Crystal record: Sc3ZnC (Cmcm)

Sc3ZnC was built from Sc3ZnO (Cmcm) by replacing O by C.

The geometry is from r2SCAN (500 eV cutoff) under symmetry constraints. Values from the hybrid HSE06, PBEsol and the machine-learned potential MACE-MPA-0 follow a separate relaxation.

Computing times, on virtual CPUs of a shared Intel Xeon server
Method | k-points | One run
r2SCAN | 10×10×4 | 3.6 min on 1 CPU
PBEsol | 10×10×4 | 2.2 min on 1 CPU
r2SCAN (second run) | 10×10×4 | 89 s on 1 CPU
HSE06 | 10×10×4 | 81 s on 12 CPUs
MACE-MPA-0 | n/a | under 1 s on 1 CPU
One run is the wall time to compute the 10-atom cell from scratch, at fixed geometry with those k-points, plus any analysis of its bands, orbitals and charges, which differs between methods.

The formation energy's elemental references include diamond-cubic C. HSE06 tends to make a metal's bands too wide and its moments too large, so a GGA is often nearer to measurement. The density of states is a broadened average over interpolated bands, and can be 20% or more from the value at the Fermi level itself.

data_Sc3ZnC
_symmetry_space_group_name_H-M 'Cmcm'
_symmetry_Int_Tables_number 63
_cell_length_a 3.347
_cell_length_b 12.015
_cell_length_c 8.976
_cell_angle_alpha 90
_cell_angle_beta 90
_cell_angle_gamma 90
loop_
_atom_site_label
_atom_site_fract_x
_atom_site_fract_y
_atom_site_fract_z
C1 0 0 0
Sc1 0 0.0453 0.75
Sc2 0 0.6234 0.0467
Zn1 0 0.2542 0.25

Property | Method and value
Formation energy (eV/atom) | r2SCAN gives −0.498, HSE06 gives −0.469, PBEsol gives −0.412, MACE-MPA-0 gives −0.421
Volume per atom (Å³) | r2SCAN gives 18.05, HSE06 gives 18.31, PBEsol gives 17.47, MACE-MPA-0 gives 17.97
Bulk modulus (GPa) | MACE-MPA-0 gives 72
Density of states at E_F (states/eV per atom) | r2SCAN gives 1.05, HSE06 gives 0.77, PBEsol gives 1.14
Highest phonon at Γ (cm⁻¹) | PBEsol gives 486, MACE-MPA-0 gives 374

It has no band gap in r2SCAN, and the states at the Fermi level are mainly Sc d. It has none in HSE06 either.

At 0 K, PBEsol finds no imaginary vibration at the zone centre.